Relaxed structures: Al

The crystal structure of Al was changed from Pm-3n to hcp or fcc. The composition was held, and the atoms and the lattice relaxed within each structure's symmetry.

Al (Pm-3n), relaxed in WC (Quantum ESPRESSO):
{"group": "Pm-3n", "cell": {"a": 5.124}, "sites": [["Al", "2a", 0, 0, 0], ["Al", "6c", 0, 0.5, 0.25]]}

Al (Pm-3n), relaxed in OFR2 (VASP):
{"group": "Pm-3n", "cell": {"a": 5.066}, "sites": [["Al", "2a", 0, 0, 0], ["Al", "6c", 0, 0.5, 0.25]]}

Al (Pm-3n), relaxed in TPSS (VASP):
{"group": "Pm-3n", "cell": {"a": 5.096}, "sites": [["Al", "2a", 0, 0, 0], ["Al", "6c", 0, 0.5, 0.25]]}

Al (Pm-3n), relaxed in LDA (CP2K):
{"group": "Pm-3n", "cell": {"a": 5.041}, "sites": [["Al", "2a", 0, 0, 0], ["Al", "6c", 0, 0.5, 0.25]]}

Al (P63/mmc), relaxed in OFR2 (VASP):
{"group": "P6_3/mmc", "cell": {"a": 2.82, "c": 4.631}, "sites": [["Al", "2c", "1/3", "2/3", 0.25]]}

Al (P63/mmc), relaxed in TPSS (VASP):
{"group": "P6_3/mmc", "cell": {"a": 2.838, "c": 4.659}, "sites": [["Al", "2c", "1/3", "2/3", 0.25]]}

Al (Fm-3m), relaxed in WC (Quantum ESPRESSO):
{"group": "Fm-3m", "cell": {"a": 4.03}, "sites": [["Al", "4a", 0, 0, 0]]}

Al (Fm-3m), relaxed in OFR2 (VASP):
{"group": "Fm-3m", "cell": {"a": 3.988}, "sites": [["Al", "4a", 0, 0, 0]]}

Al (Fm-3m), relaxed in TPSS (VASP):
{"group": "Fm-3m", "cell": {"a": 4.009}, "sites": [["Al", "4a", 0, 0, 0]]}

Al (Fm-3m), relaxed in HSE06 (our DFT code):
{"group": "Fm-3m", "cell": {"a": 4.029}, "sites": [["Al", "4a", 0, 0, 0]]}
